Relaxed structures: ZrTi2V3C6

One point defect at a time was put into ZrTi2V3C6: C vacancy (next to 2 Ti, 3 V and 1 Zr); Ti vacancy. The perfect cell has 24 atoms. Its lattice was held, and the atoms relaxed.

ZrTi2V3C6 (P-1), relaxed in r2SCAN:
{"group": "P-1", "cell": {"a": 3.041, "b": 5.279, "c": 8.038, "alpha": 109.09, "beta": 100.89, "gamma": 90.0}, "sites": [["C", "2i", 0.0898, 0.7745, 0.1797], ["C", "2i", 0.2495, 0.2436, 0.499], ["C", "2i", 0.4149, 0.7659, 0.8298], ["Ti", "2i", 0.169, 0.5, 0.3382], ["V", "1a", 0, 0, 0], ["V", "2i", 0.3312, 0.9959, 0.6618], ["Zr", "1e", 0.5, 0.5, 0]]}

ZrTi2V3C6 (P-1), relaxed in PBEsol:
{"group": "P-1", "cell": {"a": 3.018, "b": 5.24, "c": 7.979, "alpha": 109.1, "beta": 100.9, "gamma": 90.01}, "sites": [["C", "2i", 0.09, 0.7749, 0.18], ["C", "2i", 0.2496, 0.2434, 0.4991], ["C", "2i", 0.4149, 0.7661, 0.8298], ["Ti", "2i", 0.1689, 0.4996, 0.3379], ["V", "1a", 0, 0, 0], ["V", "2i", 0.3308, 0.9959, 0.6611], ["Zr", "1e", 0.5, 0.5, 0]]}

A neutral C vacancy (next to 2 Ti, 3 V and 1 Zr) in ZrTi2V3C6 (P-1), 24-atom cell, relaxed in r2SCAN:
23
Lattice="-0.0006 6.082 0 -1.7564 3.0411 4.9781 7.8937 -1.5212 -0.0032" pbc="T T T"
V 2.619 4.568 0.036
C 6.097 1.523 1.115
C 6.08 4.556 1.123
C 3.488 0.01 1.216
C 3.505 3.033 1.218
C 0.915 4.561 1.174
Zr -0.86 1.52 2.473
Ti 4.333 1.523 2.452
Zr -0.868 4.561 2.523
Ti 4.362 4.556 2.457
Ti 1.824 3.087 2.556
Ti 1.816 6.037 2.556
C 5.216 3.038 3.83
C 2.604 4.561 3.754
C 5.249 6.084 3.777
C 2.62 7.603 3.753
C 0.049 3.053 3.887
C 0.047 6.07 3.889
V 6.037 4.669 4.915
V 6.038 7.5 4.91
V 3.524 3.01 4.96
V 1.03 4.56 4.952
V 3.471 6.105 4.965

A neutral C vacancy (next to 2 Ti, 3 V and 1 Zr) in ZrTi2V3C6 (P-1), 24-atom cell, relaxed in PBEsol:
23
Lattice="-0.0003 6.0363 0.0003 -1.7436 3.0185 4.9417 7.8349 -1.5094 -0.0039" pbc="T T T"
V 2.615 4.531 0.035
C 6.046 1.512 1.106
C 6.035 4.521 1.114
C 3.466 0.008 1.205
C 3.478 3.013 1.207
C 0.908 4.527 1.164
Ti 4.302 1.512 2.44
Ti 4.33 4.523 2.445
Zr -0.854 1.509 2.455
Ti 1.806 3.064 2.533
Zr -0.865 4.527 2.499
Ti 1.799 5.99 2.534
C 2.59 4.526 3.73
C 5.205 6.039 3.745
C 2.597 7.546 3.728
C 5.177 3.016 3.8
C 0.049 3.031 3.86
C 0.048 6.023 3.862
V 3.487 2.993 4.925
V 1.013 4.527 4.919
V 6.002 4.629 4.88
V 3.446 6.055 4.925
V 6 7.449 4.876

A neutral Ti vacancy in ZrTi2V3C6 (P-1), 24-atom cell, relaxed in r2SCAN:
23
Lattice="-0.0006 6.082 0 -1.7564 3.0411 4.9781 7.8937 -1.5212 -0.0032" pbc="T T T"
V 0.127 2.994 0.049
V 2.703 1.509 0.069
C 6.134 1.494 1.044
C 6.055 4.559 1.124
C 3.47 -0.01 1.168
C 0.964 1.545 1.194
C 3.523 3.061 1.17
C 0.912 4.551 1.184
Ti 1.845 3.028 2.506
Zr 6.953 3.003 2.484
Ti 4.342 4.586 2.471
Ti 1.804 6.097 2.484
Zr 6.978 6.079 2.478
C 2.646 4.572 3.757
C 0.04 6.066 3.835
C 2.572 7.583 3.807
C 0.043 3.026 3.85
C 5.213 3.072 3.865
C 5.223 6.093 3.863
V 3.552 3.108 4.947
V 3.414 6.125 4.945
V 6.02 7.513 4.921
V 0.894 7.653 4.968

A neutral Ti vacancy in ZrTi2V3C6 (P-1), 24-atom cell, relaxed in PBEsol:
23
Lattice="-0.0003 6.0363 0.0003 -1.7436 3.0185 4.9417 7.8349 -1.5094 -0.0039" pbc="T T T"
V 0.078 3.013 0.037
V 2.68 1.507 0.057
C 6.077 1.506 1.039
C 6.013 4.526 1.116
C 3.476 -0.002 1.164
C 0.938 1.518 1.173
C 3.489 3.024 1.165
C 0.918 4.52 1.174
Zr 6.915 0.013 2.457
Ti 1.814 3.001 2.481
Zr 6.916 3.001 2.467
Ti 4.313 4.531 2.459
Ti 1.799 6.052 2.47
C 2.62 4.528 3.729
C 0.041 3.013 3.828
C 5.175 3.026 3.833
C 0.053 6.039 3.811
C 5.175 6.03 3.834
C 2.581 7.544 3.774
V 3.462 3.029 4.91
V 3.445 6.037 4.911
V 6.014 7.53 4.903
V 0.878 7.559 4.934
